Relaxed structures: Cu2CdSnTe4

In Cu2CdSnTe4, one Cd atom in 4 was replaced by Na, Au or Bi. All runs used one cell of 32 atoms, in which the atoms and the lattice relaxed.

Na substituting for Cd in Cu2CdSnTe4 (I-42m), 1 in 4, relaxed in r2SCAN (our DFT code):
{"group": "I-4m2", "cell": {"a": 8.848, "c": 24.865}, "sites": [["Cd", "2b", 0, 0, 0.5], ["Cd", "2c", 0, 0.5, 0.25], ["Cd", "2d", 0, 0.5, 0.75], ["Cu", "16j", 0.2477, 0.2479, 0.3748], ["Na", "2a", 0, 0, 0], ["Sn", "4e", 0, 0, 0.2481], ["Sn", "4f", 0, 0.5, 0.0037], ["Te", "8i", 0, 0.2447, 0.3196], ["Te", "8i", 0, 0.2499, 0.8216], ["Te", "8i", 0, 0.2544, 0.5696], ["Te", "8i", 0, 0.2572, 0.0742]]}

Na substituting for Cd in Cu2CdSnTe4 (I-42m), 1 in 4, relaxed in PBEsol (our DFT code):
{"group": "I-4m2", "cell": {"a": 8.764, "c": 24.673}, "sites": [["Cd", "2b", 0, 0, 0.5], ["Cd", "2c", 0, 0.5, 0.25], ["Cd", "2d", 0, 0.5, 0.75], ["Cu", "16j", 0.2471, 0.2477, 0.6254], ["Na", "2a", 0, 0, 0], ["Sn", "4e", 0, 0, 0.248], ["Sn", "4f", 0, 0.5, 0.0038], ["Te", "8i", 0, 0.2462, 0.3202], ["Te", "8i", 0, 0.2518, 0.8223], ["Te", "8i", 0, 0.2529, 0.5702], ["Te", "8i", 0, 0.2562, 0.0754]]}

Na substituting for Cd in Cu2CdSnTe4 (I-42m), 1 in 4, relaxed in SG4 (VASP):
{"group": "I-4m2", "cell": {"a": 8.768, "c": 24.612}, "sites": [["Cd", "2b", 0, 0, 0.5], ["Cd", "2c", 0, 0.5, 0.25], ["Cd", "2d", 0, 0.5, 0.75], ["Cu", "16j", 0.2466, 0.2475, 0.6255], ["Na", "2a", 0, 0, 0], ["Sn", "4e", 0, 0, 0.2478], ["Sn", "4f", 0, 0.5, 0.004], ["Te", "8i", 0, 0.2456, 0.3202], ["Te", "8i", 0, 0.2515, 0.8225], ["Te", "8i", 0, 0.2536, 0.5702], ["Te", "8i", 0, 0.2568, 0.0757]]}

Na substituting for Cd in Cu2CdSnTe4 (I-42m), 1 in 4, relaxed in HSE06 (our DFT code):
{"group": "I-4m2", "cell": {"a": 8.912, "c": 24.713}, "sites": [["Cd", "2b", 0, 0, 0.5], ["Cd", "2c", 0, 0.5, 0.25], ["Cd", "2d", 0, 0.5, 0.75], ["Cu", "16j", 0.2477, 0.2479, 0.625], ["Na", "2a", 0, 0, 0], ["Sn", "4e", 0, 0, 0.2482], ["Sn", "4f", 0, 0.5, 0.0038], ["Te", "8i", 0, 0.2434, 0.3187], ["Te", "8i", 0, 0.248, 0.8206], ["Te", "8i", 0, 0.2564, 0.5685], ["Te", "8i", 0, 0.2595, 0.0734]]}

Au substituting for Cd in Cu2CdSnTe4 (I-42m), 1 in 4, relaxed in r2SCAN (our DFT code):
{"group": "I-4m2", "cell": {"a": 8.784, "c": 24.798}, "sites": [["Au", "2a", 0, 0, 0], ["Cd", "2b", 0, 0, 0.5], ["Cd", "2c", 0, 0.5, 0.25], ["Cd", "2d", 0, 0.5, 0.75], ["Cu", "16j", 0.2467, 0.2494, 0.1239], ["Sn", "4e", 0, 0, 0.2507], ["Sn", "4f", 0, 0.5, 0.0018], ["Te", "8i", 0, 0.2431, 0.0687], ["Te", "8i", 0, 0.2475, 0.8209], ["Te", "8i", 0, 0.2493, 0.3218], ["Te", "8i", 0, 0.2538, 0.5703]]}

Au substituting for Cd in Cu2CdSnTe4 (I-42m), 1 in 4, relaxed in PBEsol (our DFT code):
{"group": "I-4m2", "cell": {"a": 8.705, "c": 24.588}, "sites": [["Au", "2a", 0, 0, 0], ["Cd", "2b", 0, 0, 0.5], ["Cd", "2c", 0, 0.5, 0.25], ["Cd", "2d", 0, 0.5, 0.75], ["Cu", "16j", 0.2471, 0.2493, 0.124], ["Sn", "4e", 0, 0, 0.2508], ["Sn", "4f", 0, 0.5, 0.0018], ["Te", "8i", 0, 0.241, 0.0693], ["Te", "8i", 0, 0.2493, 0.8216], ["Te", "8i", 0, 0.2512, 0.3226], ["Te", "8i", 0, 0.2521, 0.571]]}

Au substituting for Cd in Cu2CdSnTe4 (I-42m), 1 in 4, relaxed in SG4 (VASP):
{"group": "I-4m2", "cell": {"a": 8.703, "c": 24.527}, "sites": [["Au", "2a", 0, 0, 0], ["Cd", "2b", 0, 0, 0.5], ["Cd", "2c", 0, 0.5, 0.25], ["Cd", "2d", 0, 0.5, 0.75], ["Cu", "16j", 0.247, 0.2493, 0.1239], ["Sn", "4e", 0, 0, 0.2509], ["Sn", "4f", 0, 0.5, 0.002], ["Te", "8i", 0, 0.2408, 0.0692], ["Te", "8i", 0, 0.2486, 0.8216], ["Te", "8i", 0, 0.2507, 0.3227], ["Te", "8i", 0, 0.2529, 0.571]]}

Au substituting for Cd in Cu2CdSnTe4 (I-42m), 1 in 4, relaxed in HSE06 (our DFT code):
{"group": "I-4m2", "cell": {"a": 8.819, "c": 24.804}, "sites": [["Au", "2a", 0, 0, 0], ["Cd", "2b", 0, 0, 0.5], ["Cd", "2c", 0, 0.5, 0.25], ["Cd", "2d", 0, 0.5, 0.75], ["Cu", "16j", 0.2467, 0.2494, 0.1239], ["Sn", "4e", 0, 0, 0.2507], ["Sn", "4f", 0, 0.5, 0.0016], ["Te", "8i", 0, 0.245, 0.0677], ["Te", "8i", 0, 0.2459, 0.8198], ["Te", "8i", 0, 0.2475, 0.3207], ["Te", "8i", 0, 0.2551, 0.5694]]}

Bi substituting for Cd in Cu2CdSnTe4 (I-42m), 1 in 4, relaxed in r2SCAN (our DFT code) (doubtful):
{"group": "I-4m2", "cell": {"a": 8.911, "c": 24.96}, "sites": [["Bi", "2a", 0, 0, 0], ["Cd", "2b", 0, 0, 0.5], ["Cd", "2c", 0, 0.5, 0.25], ["Cd", "2d", 0, 0.5, 0.75], ["Cu", "16j", 0.2448, 0.2487, 0.6271], ["Sn", "4e", 0, 0, 0.2487], ["Sn", "4f", 0, 0.5, 0.501], ["Te", "8i", 0, 0.2478, 0.3196], ["Te", "8i", 0, 0.2488, 0.5713], ["Te", "8i", 0, 0.2506, 0.8209], ["Te", "8i", 0, 0.2647, 0.0769]]}

Bi substituting for Cd in Cu2CdSnTe4 (I-42m), 1 in 4, relaxed in PBEsol (our DFT code):
{"group": "I-4m2", "cell": {"a": 8.82, "c": 24.754}, "sites": [["Bi", "2a", 0, 0, 0], ["Cd", "2b", 0, 0, 0.5], ["Cd", "2c", 0, 0.5, 0.25], ["Cd", "2d", 0, 0.5, 0.75], ["Cu", "16j", 0.2446, 0.2489, 0.6271], ["Sn", "4e", 0, 0, 0.2488], ["Sn", "4f", 0, 0.5, 0.501], ["Te", "8i", 0, 0.2472, 0.5719], ["Te", "8i", 0, 0.2497, 0.3204], ["Te", "8i", 0, 0.2523, 0.8216], ["Te", "8i", 0, 0.2644, 0.078]]}

Bi substituting for Cd in Cu2CdSnTe4 (I-42m), 1 in 4, relaxed in SG4 (VASP):
{"group": "I-4m2", "cell": {"a": 8.824, "c": 24.657}, "sites": [["Bi", "2a", 0, 0, 0], ["Cd", "2b", 0, 0, 0.5], ["Cd", "2c", 0, 0.5, 0.25], ["Cd", "2d", 0, 0.5, 0.75], ["Cu", "16j", 0.2446, 0.249, 0.627], ["Sn", "4e", 0, 0, 0.2489], ["Sn", "4f", 0, 0.5, 0.501], ["Te", "8i", 0, 0.248, 0.5719], ["Te", "8i", 0, 0.2494, 0.3207], ["Te", "8i", 0, 0.2517, 0.8217], ["Te", "8i", 0, 0.265, 0.078]]}

Bi substituting for Cd in Cu2CdSnTe4 (I-42m), 1 in 4, relaxed in HSE06 (our DFT code):
{"group": "I-4m2", "cell": {"a": 8.967, "c": 24.838}, "sites": [["Bi", "2a", 0, 0, 0], ["Cd", "2b", 0, 0, 0.5], ["Cd", "2c", 0, 0.5, 0.25], ["Cd", "2d", 0, 0.5, 0.75], ["Cu", "16j", 0.245, 0.2498, 0.6269], ["Sn", "4e", 0, 0, 0.2498], ["Sn", "4f", 0, 0.5, 0.5008], ["Te", "8i", 0, 0.2466, 0.8195], ["Te", "8i", 0, 0.2467, 0.3192], ["Te", "8i", 0, 0.2514, 0.57], ["Te", "8i", 0, 0.2653, 0.0751]]}
